Relaxed structures: ZrAl3

The amount of W in ZrAl3 was varied, by putting it in place of one Zr atom in cells of 32 and 16 atoms. In each cell the atoms and the lattice relaxed.

W substituting for Zr in ZrAl3 (I4/mmm), 12.5% W, relaxed in r2SCAN:
32
Lattice="7.9442 -0.0004 0.0005 0.0004 -7.9442 0.0005 -1.9867 1.9867 -8.5618" pbc="T T T"
Al 5.952 -3.979 -8.558
Al 0.007 -1.98 -8.558
Al 3.964 -1.983 -8.559
Al 5.955 0.008 -8.559
Al 3.936 -5.96 -8.536
Al 1.991 -4.009 -8.536
Al 1.987 0.036 -8.537
Al 0.037 1.981 -8.537
W 1.983 -5.955 -6.518
Zr 5.961 -5.957 -6.526
Zr 1.984 -1.989 -6.526
Zr 5.96 -1.988 -6.524
Al 0.034 -4.006 -6.398
Al 3.937 -4.008 -6.404
Al 0.035 0.035 -6.404
Al 3.937 0.035 -6.406
Al 0.023 -5.96 -4.296
Al 3.947 -5.956 -4.301
Al 1.988 -3.995 -4.296
Al 5.957 -3.979 -4.298
Al 0.007 -1.985 -4.298
Al 3.965 -1.988 -4.303
Al 1.983 0.025 -4.301
Al 5.96 0.007 -4.303
Al 1.989 -5.961 -2.112
Al 5.955 -5.961 -2.12
Zr 3.969 -3.975 -2.054
Al 1.989 -1.982 -2.121
Al 5.956 -1.984 -2.147
Zr 0.003 0.003 -2.055
Zr 3.969 0.003 -2.089
Zr 0.003 -3.975 -2.04

W substituting for Zr in ZrAl3 (I4/mmm), 12.5% W, relaxed in PBEsol:
32
Lattice="7.9174 -0.0005 0.0008 0.0005 -7.9174 0.0008 -1.9803 1.9803 -8.5449" pbc="T T T"
Al 3.923 -5.939 -8.522
Al 1.984 -3.995 -8.522
Al 5.932 -3.966 -8.54
Al 0.007 -1.974 -8.541
Al 3.95 -1.976 -8.541
Al 1.98 0.036 -8.522
Al 5.935 0.009 -8.541
Al 0.036 1.975 -8.523
W 1.976 -5.935 -6.501
Zr 5.941 -5.936 -6.511
Zr 1.977 -1.982 -6.512
Zr 5.94 -1.981 -6.509
Al 0.032 -3.991 -6.389
Al 3.925 -3.993 -6.395
Al 0.034 0.033 -6.396
Al 3.925 0.034 -6.398
Al 0.021 -5.939 -4.284
Al 3.936 -5.935 -4.289
Al 1.981 -3.98 -4.284
Al 5.937 -3.966 -4.287
Al 0.007 -1.978 -4.288
Al 3.951 -1.981 -4.293
Al 1.976 0.023 -4.29
Al 5.94 0.007 -4.293
Al 1.982 -5.94 -2.109
Al 5.935 -5.941 -2.115
Zr 3.956 -3.962 -2.05
Al 1.982 -1.976 -2.115
Al 5.936 -1.977 -2.138
Zr 0.003 0.003 -2.051
Zr 3.955 0.003 -2.086
Zr 0.003 -3.961 -2.034

W substituting for Zr in ZrAl3 (I4/mmm), 25% W, relaxed in r2SCAN:
16
Lattice="3.9526 3.9526 0 -3.9526 3.9526 0 1.9763 -1.9763 8.4694" pbc="T T T"
Al -0.001 2.002 0.03
Al -1.95 3.952 0.03
Al 1.95 3.954 0.03
Al 0.001 5.903 0.03
Zr 0 0 2.019
W 0 3.953 2.024
Al -1.976 1.976 2.132
Al 1.976 1.976 2.136
Al -0.003 1.998 4.197
Al -1.955 3.949 4.197
Al 1.955 3.956 4.197
Al 0.003 5.908 4.197
Al 0 0 6.393
Zr -1.976 1.976 6.417
Zr 1.976 1.976 6.404
Al 0 3.953 6.387

W substituting for Zr in ZrAl3 (I4/mmm), 25% W, relaxed in PBEsol:
16
Lattice="3.9401 3.9401 0 -3.9404 3.9404 0 1.9702 -1.9702 8.4573" pbc="T T T"
Al -0.002 1.995 0.029
Al -1.945 3.939 0.029
Al 1.945 3.942 0.029
Al 0.001 5.885 0.029
Zr 0 0 2.017
W 0 3.94 2.025
Al -1.97 1.97 2.123
Al 1.97 1.97 2.127
Al -0.004 1.989 4.194
Al -1.952 3.937 4.194
Al 1.951 3.944 4.194
Al 0.003 5.892 4.194
Al 0 0 6.382
Zr -1.97 1.97 6.41
Zr 1.97 1.97 6.396
Al 0 3.94 6.374
